Relaxed structures: Cd4Hg2STe5

In Cd4Hg2STe5, every Hg atom was replaced by Mg or Zn. Each began in the structure of Cd4Hg2STe5, and the atoms and the lattice relaxed within its symmetry.

Cd4Hg2STe5 (P3m1), relaxed in AM05 (VASP):
{"group": "P3m1", "cell": {"a": 4.547, "c": 22.254}, "sites": [["Cd", "1a", 0, 0, 0.5076], ["Cd", "1b", "1/3", "2/3", 0.1649], ["Cd", "1b", "1/3", "2/3", 0.6786], ["Cd", "1c", "2/3", "1/3", 0.3363], ["Hg", "1a", 0, 0, 0.9934], ["Hg", "1c", "2/3", "1/3", 0.8207], ["S", "1b", "1/3", "2/3", 0.7924], ["Te", "1a", 0, 0, 0.1201], ["Te", "1a", 0, 0, 0.6338], ["Te", "1b", "1/3", "2/3", 0.2914], ["Te", "1c", "2/3", "1/3", 0.4626], ["Te", "1c", "2/3", "1/3", 0.9483]]}

Cd4Hg2STe5 (P3m1), relaxed in r2SCAN+D3(BJ)-ATM (our DFT code):
{"group": "P3m1", "cell": {"a": 4.548, "c": 22.234}, "sites": [["Cd", "1a", 0, 0, 0.508], ["Cd", "1b", "1/3", "2/3", 0.1646], ["Cd", "1b", "1/3", "2/3", 0.6791], ["Cd", "1c", "2/3", "1/3", 0.3364], ["Hg", "1a", 0, 0, 0.993], ["Hg", "1c", "2/3", "1/3", 0.82], ["S", "1b", "1/3", "2/3", 0.793], ["Te", "1a", 0, 0, 0.1198], ["Te", "1a", 0, 0, 0.6343], ["Te", "1b", "1/3", "2/3", 0.2912], ["Te", "1c", "2/3", "1/3", 0.4628], ["Te", "1c", "2/3", "1/3", 0.9478]]}

Cd4Hg2STe5 (P3m1), relaxed in PBE0-1/3 (VASP):
{"group": "P3m1", "cell": {"a": 4.545, "c": 22.318}, "sites": [["Cd", "1a", 0, 0, 0.5076], ["Cd", "1b", "1/3", "2/3", 0.1642], ["Cd", "1b", "1/3", "2/3", 0.6789], ["Cd", "1c", "2/3", "1/3", 0.336], ["Hg", "1a", 0, 0, 0.9932], ["Hg", "1c", "2/3", "1/3", 0.8226], ["S", "1b", "1/3", "2/3", 0.7927], ["Te", "1a", 0, 0, 0.1192], ["Te", "1a", 0, 0, 0.6339], ["Te", "1b", "1/3", "2/3", 0.2907], ["Te", "1c", "2/3", "1/3", 0.4624], ["Te", "1c", "2/3", "1/3", 0.9486]]}

Cd4Mg2STe5 (P3m1), relaxed in PBEsol (our DFT code):
{"group": "P3m1", "cell": {"a": 4.49, "c": 22.047}, "sites": [["Cd", "1a", 0, 0, 0.5088], ["Cd", "1b", "1/3", "2/3", 0.163], ["Cd", "1b", "1/3", "2/3", 0.6825], ["Cd", "1c", "2/3", "1/3", 0.3358], ["Mg", "1a", 0, 0, 0.9903], ["Mg", "1c", "2/3", "1/3", 0.8201], ["S", "1b", "1/3", "2/3", 0.7972], ["Te", "1a", 0, 0, 0.1168], ["Te", "1a", 0, 0, 0.6359], ["Te", "1b", "1/3", "2/3", 0.29], ["Te", "1c", "2/3", "1/3", 0.463], ["Te", "1c", "2/3", "1/3", 0.9466]]}

Cd4Mg2STe5 (P3m1), relaxed in r2SCAN+D3(BJ)-ATM (our DFT code):
{"group": "P3m1", "cell": {"a": 4.501, "c": 22.166}, "sites": [["Cd", "1a", 0, 0, 0.5091], ["Cd", "1b", "1/3", "2/3", 0.1622], ["Cd", "1b", "1/3", "2/3", 0.6832], ["Cd", "1c", "2/3", "1/3", 0.3356], ["Mg", "1a", 0, 0, 0.9898], ["Mg", "1c", "2/3", "1/3", 0.8214], ["S", "1b", "1/3", "2/3", 0.7979], ["Te", "1a", 0, 0, 0.1155], ["Te", "1a", 0, 0, 0.6362], ["Te", "1b", "1/3", "2/3", 0.2893], ["Te", "1c", "2/3", "1/3", 0.4628], ["Te", "1c", "2/3", "1/3", 0.947]]}

Cd4Mg2STe5 (P3m1), relaxed in PBE0-1/3 (VASP):
{"group": "P3m1", "cell": {"a": 4.506, "c": 22.216}, "sites": [["Cd", "1a", 0, 0, 0.509], ["Cd", "1b", "1/3", "2/3", 0.1621], ["Cd", "1b", "1/3", "2/3", 0.6831], ["Cd", "1c", "2/3", "1/3", 0.3355], ["Mg", "1a", 0, 0, 0.99], ["Mg", "1c", "2/3", "1/3", 0.822], ["S", "1b", "1/3", "2/3", 0.7977], ["Te", "1a", 0, 0, 0.1155], ["Te", "1a", 0, 0, 0.6362], ["Te", "1b", "1/3", "2/3", 0.2892], ["Te", "1c", "2/3", "1/3", 0.4627], ["Te", "1c", "2/3", "1/3", 0.9472]]}

Cd4Mg2STe5 (P3m1), relaxed in HSE06 (VASP):
{"group": "P3m1", "cell": {"a": 4.525, "c": 22.262}, "sites": [["Cd", "1a", 0, 0, 0.5089], ["Cd", "1b", "1/3", "2/3", 0.1619], ["Cd", "1b", "1/3", "2/3", 0.6832], ["Cd", "1c", "2/3", "1/3", 0.3353], ["Mg", "1a", 0, 0, 0.9898], ["Mg", "1c", "2/3", "1/3", 0.822], ["S", "1b", "1/3", "2/3", 0.7979], ["Te", "1a", 0, 0, 0.1154], ["Te", "1a", 0, 0, 0.6363], ["Te", "1b", "1/3", "2/3", 0.2892], ["Te", "1c", "2/3", "1/3", 0.4628], ["Te", "1c", "2/3", "1/3", 0.9473]]}

Cd4Zn2STe5 (P3m1), unstable to distortion according to a learned potential, relaxed in PBEsol (our DFT code):
{"group": "P3m1", "cell": {"a": 4.406, "c": 21.771}, "sites": [["Cd", "1a", 0, 0, 0.5117], ["Cd", "1b", "1/3", "2/3", 0.1559], ["Cd", "1b", "1/3", "2/3", 0.6897], ["Cd", "1c", "2/3", "1/3", 0.3338], ["S", "1b", "1/3", "2/3", 0.8052], ["Te", "1a", 0, 0, 0.106], ["Te", "1a", 0, 0, 0.6393], ["Te", "1b", "1/3", "2/3", 0.2836], ["Te", "1c", "2/3", "1/3", 0.4615], ["Te", "1c", "2/3", "1/3", 0.949], ["Zn", "1a", 0, 0, 0.9857], ["Zn", "1c", "2/3", "1/3", 0.8287]]}

Cd4Zn2STe5 (P3m1), unstable to distortion according to a learned potential, relaxed in AM05 (VASP):
{"group": "P3m1", "cell": {"a": 4.432, "c": 21.861}, "sites": [["Cd", "1a", 0, 0, 0.5113], ["Cd", "1b", "1/3", "2/3", 0.1559], ["Cd", "1b", "1/3", "2/3", 0.6891], ["Cd", "1c", "2/3", "1/3", 0.3336], ["S", "1b", "1/3", "2/3", 0.8048], ["Te", "1a", 0, 0, 0.1064], ["Te", "1a", 0, 0, 0.6391], ["Te", "1b", "1/3", "2/3", 0.2838], ["Te", "1c", "2/3", "1/3", 0.4615], ["Te", "1c", "2/3", "1/3", 0.9493], ["Zn", "1a", 0, 0, 0.9861], ["Zn", "1c", "2/3", "1/3", 0.8291]]}

Cd4Zn2STe5 (P3m1), unstable to distortion according to a learned potential, relaxed in r2SCAN+D3(BJ)-ATM (our DFT code):
{"group": "P3m1", "cell": {"a": 4.423, "c": 21.912}, "sites": [["Cd", "1a", 0, 0, 0.5118], ["Cd", "1b", "1/3", "2/3", 0.1557], ["Cd", "1b", "1/3", "2/3", 0.69], ["Cd", "1c", "2/3", "1/3", 0.3338], ["S", "1b", "1/3", "2/3", 0.8053], ["Te", "1a", 0, 0, 0.1055], ["Te", "1a", 0, 0, 0.6394], ["Te", "1b", "1/3", "2/3", 0.2833], ["Te", "1c", "2/3", "1/3", 0.4614], ["Te", "1c", "2/3", "1/3", 0.9489], ["Zn", "1a", 0, 0, 0.9856], ["Zn", "1c", "2/3", "1/3", 0.8293]]}

Cd4Zn2STe5 (P3m1), unstable to distortion according to a learned potential, relaxed in PBE0-1/3 (VASP):
{"group": "P3m1", "cell": {"a": 4.436, "c": 21.985}, "sites": [["Cd", "1a", 0, 0, 0.5112], ["Cd", "1b", "1/3", "2/3", 0.1563], ["Cd", "1b", "1/3", "2/3", 0.6888], ["Cd", "1c", "2/3", "1/3", 0.3338], ["S", "1b", "1/3", "2/3", 0.8041], ["Te", "1a", 0, 0, 0.1067], ["Te", "1a", 0, 0, 0.6388], ["Te", "1b", "1/3", "2/3", 0.2839], ["Te", "1c", "2/3", "1/3", 0.4614], ["Te", "1c", "2/3", "1/3", 0.9492], ["Zn", "1a", 0, 0, 0.9864], ["Zn", "1c", "2/3", "1/3", 0.8293]]}

Cd4Zn2STe5 (P3m1), unstable to distortion according to a learned potential, relaxed in HSE06 (VASP):
{"group": "P3m1", "cell": {"a": 4.457, "c": 22.021}, "sites": [["Cd", "1a", 0, 0, 0.5111], ["Cd", "1b", "1/3", "2/3", 0.1562], ["Cd", "1b", "1/3", "2/3", 0.6887], ["Cd", "1c", "2/3", "1/3", 0.3336], ["S", "1b", "1/3", "2/3", 0.8042], ["Te", "1a", 0, 0, 0.1068], ["Te", "1a", 0, 0, 0.6389], ["Te", "1b", "1/3", "2/3", 0.284], ["Te", "1c", "2/3", "1/3", 0.4615], ["Te", "1c", "2/3", "1/3", 0.9493], ["Zn", "1a", 0, 0, 0.9864], ["Zn", "1c", "2/3", "1/3", 0.8293]]}
